Relaxed structures from a DFT study of C on Si's site in HfSiO4 (I41/amd)

They can include metastable forms and reference structures, such as a clean host or a free molecule. Learned potentials proposed many of the starting structures, and made any amorphous part.

A periodic cell (CHf16O64Si15, charge +2), relaxed in HSE06:
96
Lattice="6.5812 -6.5812 5.9708 6.5812 6.5812 5.9708 -6.5812 -6.5812 5.9708" pbc="T T T"
O -1.188 -1.592 2.62
O 1.191 -1.584 2.589
Si 0.016 -1.62 3.723
Hf 3.35 1.654 3.69
O 3.297 -2.857 4.13
O 3.275 -0.427 4.139
O 0.015 -2.858 4.771
O 0.1 -0.431 4.817
Hf 0.026 -4.936 5.215
Si 3.307 -1.649 5.218
O -4.488 -5.043 5.57
O -2.058 -4.957 5.624
O 2.144 -4.929 5.625
O 2.075 1.647 5.555
O 4.503 1.638 5.608
O 4.614 -4.946 5.68
O 2.105 -1.676 6.316
O 4.539 -1.675 6.28
Si 3.352 -4.95 6.721
Si -3.288 -4.95 6.678
Hf 0.026 -1.653 6.716
Hf 6.619 -1.592 6.71
Si 3.273 1.633 6.674
Hf 6.58 4.745 6.726
O 0.012 -6.147 7.104
O 7.09 -3.909 7.092
O 0.011 -3.717 7.117
O 6.583 0.403 7.122
O 6.58 2.794 7.122
O 3.27 -6.169 7.792
O -3.358 -6.135 7.796
O 3.312 -3.753 7.822
O -3.264 -3.73 7.757
O 3.291 0.417 7.751
O 3.288 2.84 7.76
Hf -3.279 -8.233 8.197
Hf 3.278 -8.24 8.205
O 5.708 -5.092 8.188
Si -0.014 -4.937 8.174
C 6.902 -4.53 8.168
Hf 3.3 -1.671 8.204
Si 6.596 1.592 8.221
O -1.213 -8.219 8.623
O 1.207 -8.249 8.607
O 5.414 -1.755 8.571
O 7.811 -1.662 8.613
O -1.19 -1.595 8.654
O 1.225 -1.604 8.664
O 7.659 -4.689 9.145
O -1.225 -4.951 9.258
O 1.163 -4.944 9.284
O 5.383 1.618 9.275
O 7.808 1.623 9.283
O 5.272 -5.228 9.499
Si 0.005 -8.22 9.686
Hf 3.175 -4.962 9.728
Si 6.595 -1.67 9.693
Si 0.012 -1.606 9.744
Hf 3.331 1.615 9.666
Hf 9.869 1.639 9.698
O 3.314 -9.471 10.109
O 3.242 -7.044 10.111
O 3.29 -2.886 10.126
O 9.893 -2.863 10.094
O 3.343 -0.462 10.082
O 9.898 -0.432 10.123
O 0.018 -9.426 10.791
O 0.011 -7.014 10.771
O -0.006 -2.869 10.775
O 6.561 -2.886 10.765
O 6.58 -0.446 10.755
O 0.007 -0.424 10.914
Hf 0.045 -11.47 11.006
Si 3.307 -8.252 11.187
Hf -0.018 -4.963 11.164
Si 3.293 -1.657 11.184
Si 9.886 -1.655 11.187
Hf 6.559 -4.949 11.253
O 2.044 -4.951 11.62
O 4.484 -4.956 11.624
O 2.096 -8.24 12.269
O 4.531 -8.22 12.259
O 8.664 -1.666 12.254
O 11.102 -1.662 12.271
O 2.062 -1.645 12.251
O 4.495 -1.639 12.277
Si 3.27 -4.945 12.694
Hf 6.583 -1.638 12.665
O 6.589 -6.15 13.083
O 6.572 -3.719 13.079
O 3.28 -6.152 13.773
O 3.264 -3.725 13.76
Si 6.581 -4.932 14.134
Hf 3.323 -8.223 14.17
O 5.384 -4.929 15.228
O 7.798 -4.935 15.205

A periodic cell (CHf16O64Si15, charge +1, net moment 1 μB), relaxed in HSE06:
96
Lattice="6.5812 -6.5812 5.9708 6.5812 6.5812 5.9708 -6.5812 -6.5812 5.9708" pbc="T T T"
O 1.194 -1.596 2.646
O -1.222 -1.652 2.651
Si -0.013 -1.618 3.737
Hf 3.411 1.655 3.728
O 3.269 -2.851 4.139
O 3.329 -0.424 4.155
O 0.005 -2.84 4.805
O -0.049 -0.411 4.815
Hf -0.011 -4.925 5.216
Si 3.291 -1.64 5.225
O -2.103 -4.926 5.643
O 2.062 -4.926 5.621
O 4.489 -4.926 5.619
O 4.527 1.656 5.642
O -4.549 -4.927 5.677
O 2.074 1.65 5.683
O 4.504 -1.655 6.307
O 2.075 -1.622 6.302
Si -3.313 -4.926 6.728
Si 3.27 -4.926 6.693
Hf -0.009 -1.633 6.719
Hf 6.566 -1.595 6.747
Si 3.318 1.655 6.726
Hf 6.566 4.907 6.749
O 0.017 -6.141 7.126
O 0.018 -3.71 7.126
O 6.584 0.445 7.132
O 6.584 2.865 7.13
O 6.409 -5.998 7.234
O 6.411 -3.856 7.235
O -3.288 -6.134 7.813
O 3.284 -6.134 7.783
O -3.286 -3.717 7.811
O 3.285 -3.718 7.782
O 3.316 0.444 7.802
O 3.311 2.868 7.799
C 6.105 -4.927 7.88
Hf -3.288 -8.216 8.215
Hf 3.276 -8.224 8.213
Si 0.046 -4.925 8.189
Hf 3.277 -1.628 8.212
Si 6.579 1.656 8.216
O -1.211 -8.232 8.641
O 1.208 -8.232 8.642
O 7.776 -1.677 8.619
O -1.211 -1.621 8.64
O 1.209 -1.619 8.643
O 5.361 -1.62 8.621
O 5.503 -4.927 9.008
O -1.143 -4.925 9.286
O 1.251 -4.925 9.28
O 5.369 1.657 9.291
O 7.799 1.656 9.273
O 7.936 -4.911 9.59
Si -0.002 -8.227 9.724
Hf 3.275 -4.927 9.662
Si 6.568 -1.652 9.709
Si -0.002 -1.625 9.723
Hf 3.296 1.656 9.71
Hf 9.866 1.656 9.678
O 3.274 -9.432 10.126
O 3.295 -7.001 10.113
O 3.297 -2.851 10.113
O 9.914 -2.845 10.126
O 3.276 -0.42 10.125
O 9.852 -0.42 10.109
O -0.002 -9.428 10.836
O 0.003 -7.004 10.792
O 6.526 -2.856 10.79
O 0.003 -2.848 10.793
O -0.004 -0.424 10.834
O 6.585 -0.428 10.774
Hf -0.011 -11.507 11.14
Si 3.279 -8.215 11.2
Hf 0.031 -4.926 11.193
Hf 6.602 -4.925 11.225
Si 3.279 -1.636 11.199
Si 9.872 -1.631 11.196
O 4.513 -4.926 11.515
O 2.093 -4.926 11.594
O 2.061 -8.226 12.28
O 4.493 -8.228 12.279
O 2.061 -1.625 12.278
O 4.491 -1.622 12.281
O 8.655 -1.647 12.272
O 11.084 -1.614 12.28
Si 3.326 -4.926 12.65
Hf 6.571 -1.636 12.691
O 6.573 -6.137 13.106
O 6.577 -3.715 13.104
O 3.324 -6.137 13.733
O 3.323 -3.715 13.732
Hf 3.294 -8.217 14.185
Si 6.586 -4.926 14.177
O 5.377 -4.924 15.259
O 7.795 -4.928 15.259

A periodic cell (CHf16O64Si15), relaxed in HSE06:
96
Lattice="6.5812 -6.5812 5.9708 6.5812 6.5812 5.9708 -6.5812 -6.5812 5.9708" pbc="T T T"
O -1.213 -1.663 2.66
O 1.214 -1.662 2.66
Si 0 -1.651 3.738
Hf 3.266 1.644 3.677
O 3.289 -2.859 4.146
O 3.281 -0.434 4.142
O 0 -2.861 4.815
O 0 -0.438 4.805
Hf 0 -4.937 5.225
Si 3.291 -1.646 5.225
O -4.499 -4.936 5.645
O -2.076 -4.937 5.635
O 2.076 -4.937 5.634
O 4.499 -4.936 5.644
O 2.066 1.645 5.562
O 4.49 1.645 5.622
O 4.503 -1.656 6.308
O 2.077 -1.647 6.304
Si -3.285 -4.937 6.712
Si 3.286 -4.936 6.711
Hf 0 -1.631 6.731
Si 3.266 1.645 6.68
Hf 6.583 -1.669 6.771
Hf 6.583 4.963 6.772
O 0.001 -6.154 7.145
O 0.001 -3.719 7.144
O 6.581 0.427 7.129
O 6.581 2.864 7.13
O 6.581 -6.022 7.303
O 6.582 -3.854 7.308
O -3.273 -6.15 7.79
O 3.274 -6.15 7.79
O -3.273 -3.723 7.79
O 3.274 -3.723 7.79
O 3.26 0.435 7.766
O 3.26 2.854 7.765
Hf -3.282 -8.236 8.21
Hf 3.282 -8.235 8.211
Si 0.001 -4.936 8.215
C 6.582 -4.934 8.21
Hf 3.282 -1.638 8.211
Si 6.582 1.645 8.205
O 5.368 -1.629 8.63
O 7.795 -1.628 8.63
O -1.21 -8.258 8.655
O 1.21 -8.258 8.655
O -1.21 -1.616 8.654
O 1.21 -1.615 8.654
O 5.497 -4.937 9.116
O 7.665 -4.937 9.115
O -1.218 -4.936 9.291
O 1.219 -4.936 9.29
O 5.364 1.645 9.275
O 7.799 1.645 9.276
Si 0 -8.252 9.741
Hf 3.317 -4.936 9.65
Si 0 -1.622 9.739
Si 6.581 -1.641 9.708
Hf 3.276 1.645 9.69
Hf 9.887 1.646 9.688
O 3.293 -9.441 10.116
O 3.302 -7.015 10.113
O 3.302 -2.858 10.113
O 9.861 -2.857 10.113
O 3.293 -0.432 10.116
O 9.871 -0.432 10.116
O 0 -7.028 10.799
O 6.582 -2.854 10.775
O 0 -2.845 10.798
O 6.581 -0.432 10.786
O 0 -9.452 10.859
O 0 -0.421 10.856
Hf 6.58 -4.937 11.095
Si 3.291 -8.227 11.195
Hf 0.002 -4.936 11.196
Si 3.291 -1.645 11.195
Si 9.872 -1.645 11.196
Hf 0.001 -11.519 11.295
O 4.516 -4.937 11.534
O 2.092 -4.937 11.593
O 2.079 -8.238 12.278
O 4.505 -8.229 12.274
O 2.079 -1.634 12.278
O 4.505 -1.644 12.275
O 8.658 -1.644 12.275
O 11.084 -1.635 12.278
Si 3.315 -4.937 12.651
Hf 6.581 -1.661 12.703
O 6.582 -6.144 13.094
O 6.582 -3.729 13.093
O 3.322 -6.146 13.737
O 3.322 -3.727 13.736
Hf 3.299 -8.219 14.179
Si 6.582 -4.936 14.181
O 5.374 -4.936 15.268
O 7.79 -4.936 15.268

A periodic cell (CHf16O64Si15, charge -1, net moment 1 μB), relaxed in HSE06:
96
Lattice="6.5812 -6.5812 5.9708 6.5812 6.5812 5.9708 -6.5812 -6.5812 5.9708" pbc="T T T"
O -1.225 -1.674 2.646
O 1.226 -1.674 2.647
Si 0 -1.64 3.7
Hf 3.251 1.656 3.688
O 3.287 -2.862 4.136
O 3.28 -0.431 4.131
O 0 -2.855 4.79
O 0 -0.419 4.772
Hf 0 -4.96 5.201
Si 3.294 -1.645 5.207
O -2.07 -4.957 5.641
O 2.071 -4.957 5.64
O -4.485 -4.917 5.629
O 4.485 -4.917 5.628
O 2.075 1.625 5.602
O 4.492 1.631 5.611
O 4.5 -1.654 6.297
O 2.078 -1.645 6.275
Si -3.29 -4.942 6.71
Si 3.29 -4.942 6.709
Hf 0 -1.667 6.679
Hf 6.582 -1.678 6.745
Si 3.287 1.634 6.691
Hf 6.582 4.991 6.675
O 6.581 -6.269 6.98
O 0.001 -6.175 7.139
O 0.001 -3.751 7.112
O 6.581 0.394 7.13
O 6.582 2.813 7.105
O 6.582 -3.784 7.351
O -3.31 -6.148 7.795
O 3.311 -6.148 7.795
O -3.278 -3.725 7.782
O 3.279 -3.725 7.782
O 3.286 0.421 7.767
O 3.277 2.846 7.769
Hf -3.303 -8.239 8.197
Hf 3.304 -8.239 8.199
Si 0 -4.955 8.205
Hf 3.292 -1.645 8.195
Si 6.582 1.625 8.195
C 6.582 -4.179 8.633
O -1.218 -1.71 8.576
O 1.218 -1.71 8.575
O 5.36 -1.629 8.636
O 7.803 -1.63 8.637
O -1.212 -8.29 8.66
O 1.213 -8.29 8.659
O 5.483 -4.725 9.24
O 7.68 -4.725 9.241
O -1.225 -4.955 9.271
O 1.226 -4.955 9.271
O 5.365 1.63 9.273
O 7.798 1.63 9.273
Si 0 -1.72 9.645
Hf 3.331 -4.925 9.661
Si 6.581 -1.691 9.711
Hf 3.272 1.641 9.692
Hf 9.891 1.641 9.69
Si 0 -8.31 9.751
O 3.295 -9.444 10.107
O 3.302 -7.012 10.102
O 3.307 -2.86 10.107
O 9.857 -2.86 10.107
O 3.284 -0.439 10.106
O 9.879 -0.439 10.106
O 0 -2.915 10.728
O 0 -0.483 10.659
O 0 -7.055 10.783
O 6.582 -0.445 10.767
O 0 -9.491 10.881
O 6.582 -2.833 10.874
Si 3.288 -8.227 11.178
Hf 0.001 -4.961 11.195
Hf 6.581 -4.935 11.2
Si 3.303 -1.649 11.187
Si 9.86 -1.649 11.187
Hf 0.001 -11.673 11.368
O 2.09 -4.951 11.582
O 4.507 -4.956 11.574
O 4.504 -8.227 12.246
O 2.082 -8.236 12.267
O 2.094 -1.674 12.254
O 11.069 -1.674 12.254
O 4.508 -1.632 12.278
O 8.656 -1.633 12.278
Si 3.294 -4.948 12.662
Hf 6.581 -1.668 12.716
O 6.582 -6.181 13.101
O 6.582 -3.762 13.122
O 3.296 -6.161 13.738
O 3.305 -3.735 13.74
Hf 3.289 -8.226 14.164
Si 6.582 -4.978 14.207
O 5.348 -4.974 15.245
O 7.815 -4.974 15.245

A periodic cell (CHf16O64Si15, charge -2), relaxed in HSE06:
96
Lattice="6.5812 -6.5812 5.9708 6.5812 6.5812 5.9708 -6.5812 -6.5812 5.9708" pbc="T T T"
O -1.222 -1.693 2.644
O 1.223 -1.693 2.645
Si 0 -1.688 3.706
Hf 3.206 1.674 3.69
O 3.278 -2.861 4.132
O 3.254 -0.424 4.12
O 0 -2.909 4.782
O 0 -0.461 4.771
Hf 0 -5.102 5.161
Si 3.28 -1.638 5.196
O -2.069 -4.98 5.635
O 2.07 -4.98 5.634
O -4.483 -4.9 5.637
O 4.483 -4.9 5.637
O 2.077 1.609 5.621
O 4.491 1.645 5.605
O 2.074 -1.649 6.271
O 4.493 -1.634 6.266
Si -3.283 -4.936 6.711
Si 3.284 -4.936 6.71
Hf 0 -1.705 6.678
Hf 6.582 -1.654 6.722
Si 3.295 1.638 6.692
Hf 6.582 4.991 6.681
O 6.581 -6.266 7.007
O 0.001 -6.189 7.121
O 0.001 -3.769 7.104
O 6.581 0.418 7.086
O 6.582 2.822 7.111
O 6.582 -3.705 7.361
O -3.331 -6.139 7.797
O 3.331 -6.139 7.797
O -3.27 -3.715 7.776
O 3.271 -3.716 7.776
O 3.285 0.428 7.767
O 3.285 2.849 7.771
Hf -3.305 -8.234 8.194
Hf 3.305 -8.234 8.196
Si 0 -4.963 8.195
Hf 3.309 -1.633 8.185
Si 6.582 1.614 8.182
O -1.22 -1.713 8.584
O 1.22 -1.713 8.583
O 5.332 -1.563 8.593
O 7.831 -1.562 8.594
O -1.221 -8.285 8.662
O 1.222 -8.285 8.661
C 6.582 -3.848 8.75
O -1.229 -4.96 9.259
O 1.23 -4.96 9.259
O 5.475 -4.63 9.298
O 7.688 -4.63 9.297
O 5.364 1.598 9.259
O 7.799 1.598 9.259
Si 6.582 -2.01 9.602
Si 0 -1.706 9.648
Si 0 -8.309 9.737
Hf 3.376 -4.908 9.663
Hf 3.267 1.64 9.691
Hf 9.896 1.64 9.689
O 3.305 -9.443 10.103
O 3.329 -7.005 10.091
O 3.316 -2.848 10.11
O 9.847 -2.847 10.11
O 3.265 -0.428 10.111
O 9.899 -0.428 10.111
O 0 -2.904 10.731
O 6.582 -0.584 10.715
O 0 -0.472 10.674
O 0 -7.046 10.759
O 0 -9.488 10.866
O 6.582 -2.89 11.008
Si 3.302 -8.22 11.166
Hf 0.001 -4.955 11.174
Hf 6.581 -4.964 11.206
Si 3.3 -1.637 11.187
Si 9.864 -1.637 11.187
Hf 0.001 -11.658 11.425
O 4.505 -4.972 11.593
O 2.09 -4.936 11.576
O 2.088 -8.215 12.236
O 4.508 -8.231 12.242
O 2.086 -1.67 12.251
O 11.077 -1.67 12.251
O 4.488 -1.62 12.293
O 8.676 -1.62 12.293
Si 3.287 -4.943 12.664
Hf 6.581 -1.686 12.692
O 6.582 -6.21 13.118
O 6.582 -3.781 13.174
O 3.297 -6.153 13.738
O 3.296 -3.732 13.741
Hf 3.272 -8.214 14.154
Si 6.582 -5.008 14.226
O 5.343 -4.995 15.259
O 7.82 -4.995 15.259

A periodic cell (CHf16O64Si15, charge +1, net moment 1 μB), relaxed in HSE06:
96
Lattice="6.5812 -6.5812 5.9708 6.5812 6.5812 5.9708 -6.5812 -6.5812 5.9708" pbc="T T T"
O -1.214 -1.659 2.661
O 1.215 -1.659 2.661
Si 0.001 -1.651 3.739
Hf 3.305 1.641 3.685
O 3.295 -2.861 4.143
O 3.288 -0.431 4.142
O 0.001 -2.863 4.815
O 0.001 -0.433 4.808
Hf 0.001 -4.941 5.226
Si 3.293 -1.646 5.221
O -2.091 -4.936 5.626
O 2.093 -4.936 5.627
O 2.072 1.644 5.562
O 4.496 1.651 5.619
O -4.538 -4.91 5.675
O 4.539 -4.91 5.675
O 4.512 -1.651 6.301
O 2.082 -1.649 6.303
Si -3.293 -4.935 6.713
Si 3.295 -4.935 6.714
Hf 0.001 -1.643 6.719
Hf 6.582 -1.535 6.741
Si 3.271 1.648 6.681
Hf 6.582 4.953 6.769
O 0.001 -6.155 7.138
O 0.001 -3.725 7.134
O 6.582 0.475 7.119
O 6.582 2.886 7.127
O 6.581 -6.047 7.303
O 6.582 -3.862 7.424
O -3.263 -6.149 7.79
O 3.264 -6.149 7.79
O -3.288 -3.724 7.797
O 3.29 -3.724 7.797
O 3.268 0.438 7.767
O 3.263 2.854 7.768
Hf -3.282 -8.232 8.207
Hf 3.283 -8.233 8.207
Si 0.001 -4.938 8.206
Hf 3.282 -1.636 8.207
Si 6.582 1.683 8.212
C 6.582 -5.09 8.29
O -1.209 -1.62 8.642
O 1.21 -1.62 8.642
O 5.374 -1.619 8.607
O 7.79 -1.619 8.607
O -1.207 -8.26 8.652
O 1.209 -8.26 8.652
O 5.499 -5.013 9.106
O 7.664 -5.014 9.103
O -1.212 -4.929 9.288
O 1.214 -4.929 9.288
O 5.365 1.655 9.276
O 7.799 1.655 9.277
Si 0.001 -8.253 9.738
Hf 3.279 -4.94 9.655
Si 0.001 -1.626 9.723
Si 6.582 -1.647 9.697
Hf 3.29 1.651 9.687
Hf 9.874 1.651 9.687
O 3.288 -9.442 10.114
O 3.295 -7.012 10.112
O 3.308 -2.856 10.109
O 9.857 -2.857 10.109
O 3.284 -0.425 10.116
O 9.88 -0.425 10.116
O 6.582 -2.879 10.745
O 0.001 -7.01 10.79
O 0.001 -2.841 10.79
O 0.001 -0.422 10.836
O 6.582 -0.44 10.78
O 0.001 -9.441 10.876
Hf 0.001 -11.538 11.197
Si 3.29 -8.228 11.192
Hf 0.001 -4.904 11.184
Hf 6.582 -4.941 11.159
Si 3.293 -1.643 11.193
Si 9.872 -1.643 11.193
O 4.511 -4.937 11.533
O 2.087 -4.931 11.589
O 2.071 -8.232 12.272
O 4.501 -8.231 12.274
O 2.078 -1.632 12.275
O 4.509 -1.647 12.271
O 8.655 -1.647 12.271
O 11.087 -1.632 12.274
Si 3.312 -4.934 12.652
Hf 6.582 -1.653 12.694
O 6.582 -6.143 13.089
O 6.582 -3.731 13.085
O 3.314 -6.143 13.737
O 3.32 -3.727 13.739
Hf 3.301 -8.217 14.179
Si 6.582 -4.936 14.172
O 5.379 -4.937 15.266
O 7.785 -4.937 15.267

A periodic cell (CHf16O64Si15, charge +2), relaxed in DD-RSH-CAM:
96
Lattice="6.5812 -6.5812 5.9708 6.5812 6.5812 5.9708 -6.5812 -6.5812 5.9708" pbc="T T T"
O -1.18 -1.604 2.618
O 1.187 -1.596 2.591
Si 0.015 -1.622 3.718
Hf 3.357 1.656 3.692
O 3.301 -2.85 4.133
O 3.283 -0.435 4.137
O 0.015 -2.849 4.769
O 0.085 -0.437 4.807
Hf 0.025 -4.938 5.216
Si 3.308 -1.648 5.215
O -4.482 -5.028 5.572
O -2.068 -4.954 5.623
O 2.154 -4.932 5.627
O 2.085 1.643 5.56
O 4.499 1.637 5.609
O 4.609 -4.946 5.683
O 2.112 -1.67 6.308
O 4.532 -1.669 6.277
Si 3.355 -4.95 6.722
Si -3.29 -4.948 6.677
Hf 0.026 -1.652 6.71
Hf 6.618 -1.589 6.712
Si 3.276 1.633 6.675
Hf 6.58 4.729 6.719
O 0.008 -6.139 7.106
O 7.075 -3.915 7.11
O 0.01 -3.726 7.116
O 6.586 0.408 7.124
O 6.582 2.78 7.124
O 3.281 -6.16 7.791
O -3.351 -6.127 7.791
O 3.313 -3.758 7.817
O -3.265 -3.74 7.757
O 3.292 0.426 7.75
O 3.29 2.832 7.758
Hf -3.277 -8.234 8.2
Hf 3.279 -8.237 8.199
O 5.71 -5.071 8.216
Si -0.013 -4.937 8.172
C 6.89 -4.52 8.182
Hf 3.297 -1.67 8.2
Si 6.595 1.588 8.222
O -1.202 -8.223 8.623
O 1.201 -8.245 8.609
O 5.419 -1.742 8.577
O 7.803 -1.658 8.615
O -1.182 -1.604 8.652
O 1.215 -1.613 8.66
O 7.649 -4.676 9.144
O -1.216 -4.95 9.255
O 1.155 -4.948 9.28
O 5.39 1.615 9.273
O 7.798 1.621 9.283
O 5.275 -5.193 9.505
Si 0.005 -8.223 9.685
Hf 3.17 -4.961 9.729
Si 6.596 -1.667 9.693
Si 0.012 -1.611 9.738
Hf 3.33 1.616 9.665
Hf 9.867 1.638 9.704
O 3.312 -9.459 10.108
O 3.248 -7.051 10.113
O 3.285 -2.876 10.126
O 9.893 -2.858 10.097
O 3.334 -0.47 10.086
O 9.899 -0.441 10.124
O 0.02 -9.422 10.787
O 0.011 -7.024 10.769
O -0.003 -2.865 10.773
O 6.563 -2.873 10.765
O 6.581 -0.453 10.755
O 0.011 -0.435 10.898
Hf 0.044 -11.472 11.006
Si 3.306 -8.251 11.187
Hf -0.017 -4.968 11.161
Si 3.292 -1.658 11.184
Si 9.887 -1.656 11.186
Hf 6.559 -4.947 11.254
O 2.053 -4.953 11.623
O 4.474 -4.953 11.631
O 2.101 -8.24 12.266
O 4.519 -8.224 12.259
O 2.071 -1.655 12.25
O 8.674 -1.662 12.252
O 11.098 -1.67 12.264
O 4.486 -1.642 12.276
Si 3.27 -4.945 12.697
Hf 6.585 -1.638 12.662
O 6.588 -6.141 13.082
O 6.576 -3.731 13.078
O 3.277 -6.145 13.774
O 3.262 -3.736 13.764
Si 6.581 -4.934 14.133
Hf 3.322 -8.225 14.175
O 5.394 -4.929 15.227
O 7.787 -4.935 15.205

A periodic cell (CHf16O64Si15, charge +1, net moment 1 μB), relaxed in DD-RSH-CAM:
96
Lattice="6.5812 -6.5812 5.9708 6.5812 6.5812 5.9708 -6.5812 -6.5812 5.9708" pbc="T T T"
O 1.187 -1.599 2.647
O -1.213 -1.65 2.651
Si -0.013 -1.614 3.736
Hf 3.422 1.654 3.743
O 3.27 -2.843 4.142
O 3.331 -0.432 4.158
O 0.003 -2.829 4.803
O -0.042 -0.415 4.814
Hf -0.013 -4.925 5.216
Si 3.292 -1.639 5.226
O -2.112 -4.926 5.647
O 2.065 -4.926 5.623
O 4.474 -4.926 5.616
O -4.542 -4.926 5.681
O 2.099 1.656 5.68
O 4.527 1.656 5.654
O 2.082 -1.622 6.301
O 4.497 -1.649 6.306
Si -3.315 -4.926 6.733
Si 3.266 -4.926 6.692
Hf -0.009 -1.634 6.719
Hf 6.566 -1.586 6.743
Si 3.315 1.655 6.733
Hf 6.565 4.897 6.747
O 0.015 -6.133 7.128
O 0.015 -3.718 7.129
O 6.586 0.453 7.136
O 6.586 2.857 7.134
O 6.391 -5.99 7.216
O 6.393 -3.864 7.217
O -3.284 -6.127 7.815
O 3.276 -6.127 7.779
O -3.283 -3.724 7.814
O 3.277 -3.726 7.78
O 3.319 0.451 7.808
O 3.315 2.861 7.806
C 6.092 -4.927 7.856
Hf -3.288 -8.213 8.216
Hf 3.278 -8.225 8.216
Si 0.042 -4.926 8.19
Hf 3.279 -1.626 8.214
Si 6.58 1.656 8.218
O -1.203 -8.229 8.642
O 1.201 -8.23 8.643
O 7.768 -1.673 8.618
O -1.203 -1.624 8.641
O 1.202 -1.622 8.644
O 5.37 -1.621 8.622
O 5.504 -4.927 8.981
O -1.138 -4.925 9.289
O 1.24 -4.925 9.277
O 5.379 1.657 9.293
O 7.791 1.656 9.274
O 7.939 -4.916 9.588
Si -0.001 -8.225 9.722
Hf 3.265 -4.928 9.662
Si 6.568 -1.656 9.708
Si -0.001 -1.627 9.721
Hf 3.298 1.657 9.716
Hf 9.863 1.657 9.677
O 3.276 -9.423 10.13
O 3.293 -7.008 10.115
O 3.294 -2.845 10.114
O 9.914 -2.837 10.128
O 3.277 -0.428 10.129
O 9.853 -0.429 10.111
O -0.003 -9.42 10.828
O 0.003 -7.008 10.789
O 6.536 -2.854 10.788
O 0.003 -2.843 10.79
O -0.004 -0.433 10.828
O 6.584 -0.439 10.774
Hf -0.013 -11.507 11.135
Si 3.28 -8.214 11.201
Hf 0.035 -4.927 11.198
Hf 6.61 -4.926 11.24
Si 3.28 -1.638 11.199
Si 9.873 -1.631 11.197
O 4.511 -4.926 11.522
O 2.101 -4.926 11.597
O 2.068 -8.221 12.277
O 4.487 -8.224 12.277
O 2.069 -1.631 12.276
O 4.484 -1.626 12.279
O 8.663 -1.647 12.272
O 11.077 -1.621 12.278
Si 3.326 -4.926 12.651
Hf 6.571 -1.635 12.69
O 6.579 -6.128 13.109
O 6.581 -3.724 13.108
O 3.323 -6.129 13.732
O 3.322 -3.722 13.73
Hf 3.294 -8.219 14.182
Si 6.587 -4.926 14.18
O 5.385 -4.925 15.259
O 7.788 -4.927 15.26

A periodic cell (CHf16O64Si15), relaxed in DD-RSH-CAM:
96
Lattice="6.5812 -6.5812 5.9708 6.5812 6.5812 5.9708 -6.5812 -6.5812 5.9708" pbc="T T T"
O -1.205 -1.662 2.66
O 1.206 -1.662 2.66
Si 0 -1.65 3.737
Hf 3.274 1.644 3.678
O 3.29 -2.852 4.147
O 3.281 -0.442 4.144
O 0 -2.852 4.812
O 0 -0.444 4.803
Hf 0 -4.937 5.224
Si 3.29 -1.647 5.225
O -4.493 -4.936 5.647
O -2.084 -4.937 5.638
O 2.085 -4.937 5.637
O 4.493 -4.936 5.646
O 2.074 1.645 5.563
O 4.483 1.645 5.624
O 4.495 -1.656 6.306
O 2.085 -1.647 6.303
Si -3.286 -4.937 6.713
Si 3.287 -4.936 6.712
Hf 0 -1.629 6.731
Si 3.267 1.645 6.68
Hf 6.583 -1.66 6.77
Hf 6.582 4.954 6.77
O 0.001 -6.147 7.144
O 0.001 -3.726 7.144
O 6.581 0.437 7.132
O 6.581 2.854 7.133
O 6.581 -6.017 7.306
O 6.581 -3.86 7.311
O -3.273 -6.142 7.79
O 3.275 -6.142 7.79
O -3.273 -3.731 7.79
O 3.274 -3.731 7.79
O 3.261 0.442 7.764
O 3.26 2.847 7.763
Hf -3.282 -8.236 8.21
Hf 3.283 -8.235 8.212
Si 0 -4.936 8.212
C 6.582 -4.934 8.21
Hf 3.283 -1.638 8.211
Si 6.582 1.645 8.208
O 5.376 -1.629 8.63
O 7.787 -1.629 8.63
O -1.202 -8.258 8.657
O 1.203 -8.258 8.657
O -1.203 -1.616 8.656
O 1.203 -1.616 8.656
O 5.502 -4.937 9.112
O 7.659 -4.937 9.112
O -1.208 -4.936 9.288
O 1.209 -4.936 9.288
O 5.371 1.645 9.276
O 7.792 1.645 9.276
Si 0 -8.252 9.741
Hf 3.308 -4.936 9.652
Si 0 -1.622 9.739
Si 6.581 -1.642 9.707
Hf 3.275 1.645 9.69
Hf 9.888 1.645 9.688
O 3.293 -9.434 10.118
O 3.301 -7.023 10.114
O 3.302 -2.849 10.114
O 9.862 -2.849 10.114
O 3.292 -0.439 10.117
O 9.871 -0.439 10.118
O 0 -7.035 10.796
O 0 -2.838 10.795
O 6.582 -2.848 10.773
O 6.581 -0.44 10.783
O 0 -9.444 10.858
O 0 -0.429 10.855
Hf 6.581 -4.937 11.092
Si 3.292 -8.228 11.195
Hf 0.002 -4.935 11.196
Si 3.292 -1.645 11.195
Si 9.871 -1.645 11.196
Hf 0.001 -11.519 11.298
O 4.508 -4.937 11.535
O 2.099 -4.936 11.596
O 2.087 -8.237 12.276
O 4.498 -8.228 12.273
O 2.088 -1.635 12.276
O 4.497 -1.644 12.273
O 8.666 -1.644 12.274
O 11.076 -1.635 12.277
Si 3.315 -4.937 12.651
Hf 6.581 -1.662 12.703
O 6.582 -6.138 13.096
O 6.582 -3.735 13.096
O 3.321 -6.139 13.735
O 3.321 -3.733 13.734
Hf 3.299 -8.218 14.179
Si 6.581 -4.936 14.181
O 5.38 -4.936 15.266
O 7.783 -4.936 15.266
